Relaxed structures: SnSi3O8

In SnSi3O8, one Si atom in 9 (site 1 of 3) was replaced by Al, Ag or Sb. All runs used one cell of 36 atoms, in which the atoms and the lattice relaxed.

Al substituting for Si (site 1 of 3) in SnSi3O8 (Pmmm), 1 in 9, relaxed in PBEsol (Quantum ESPRESSO):
{"group": "Pmmm", "cell": {"a": 6.184, "b": 6.21, "c": 8.486}, "sites": [["Al", "1e", 0, 0.5, 0], ["O", "2i", 0.1906, 0, 0], ["O", "2k", 0.2839, 0.5, 0], ["O", "2n", 0, 0.3067, 0.5], ["O", "2p", 0.5, 0.1758, 0.5], ["O", "4u", 0, 0.2972, 0.1766], ["O", "4v", 0.5, 0.1748, 0.168], ["O", "4w", 0.1923, 0, 0.3365], ["O", "4x", 0.2778, 0.5, 0.3338], ["Si", "1b", 0.5, 0, 0], ["Si", "1c", 0, 0, 0.5], ["Si", "2q", 0, 0, 0.1701], ["Si", "2r", 0, 0.5, 0.3334], ["Si", "2s", 0.5, 0, 0.3338], ["Sn", "1h", 0.5, 0.5, 0.5], ["Sn", "2t", 0.5, 0.5, 0.1663]]}

Ag substituting for Si (site 1 of 3) in SnSi3O8 (Pmmm), 1 in 9, spin-polarized, relaxed in PBEsol (Quantum ESPRESSO):
{"group": "Pmmm", "cell": {"a": 6.232, "b": 6.245, "c": 8.575}, "sites": [["Ag", "1e", 0, 0.5, 0], ["O", "2i", 0.1888, 0, 0], ["O", "2k", 0.2998, 0.5, 0], ["O", "2n", 0, 0.3083, 0.5], ["O", "2p", 0.5, 0.1755, 0.5], ["O", "4u", 0, 0.2919, 0.1894], ["O", "4v", 0.5, 0.1744, 0.169], ["O", "4w", 0.1917, 0, 0.3377], ["O", "4x", 0.2779, 0.5, 0.3357], ["Si", "1b", 0.5, 0, 0], ["Si", "1c", 0, 0, 0.5], ["Si", "2q", 0, 0, 0.1712], ["Si", "2r", 0, 0.5, 0.3404], ["Si", "2s", 0.5, 0, 0.3344], ["Sn", "1h", 0.5, 0.5, 0.5], ["Sn", "2t", 0.5, 0.5, 0.1723]]}

Sb substituting for Si (site 1 of 3) in SnSi3O8 (Pmmm), 1 in 9, relaxed in PBEsol (Quantum ESPRESSO):
{"group": "Pmmm", "cell": {"a": 6.269, "b": 6.304, "c": 8.612}, "sites": [["O", "2i", 0.3096, 0, 0], ["O", "2k", 0.1756, 0.5, 0], ["O", "2n", 0, 0.1879, 0.5], ["O", "2p", 0.5, 0.3042, 0.5], ["O", "4u", 0, 0.1909, 0.1609], ["O", "4v", 0.5, 0.2771, 0.1637], ["O", "4w", 0.2926, 0, 0.3103], ["O", "4x", 0.1743, 0.5, 0.3306], ["Sb", "1d", 0.5, 0, 0.5], ["Si", "1a", 0, 0, 0], ["Si", "1g", 0, 0.5, 0.5], ["Si", "2q", 0, 0, 0.3245], ["Si", "2r", 0, 0.5, 0.1649], ["Si", "2s", 0.5, 0, 0.156], ["Sn", "1f", 0.5, 0.5, 0], ["Sn", "2t", 0.5, 0.5, 0.3256]]}
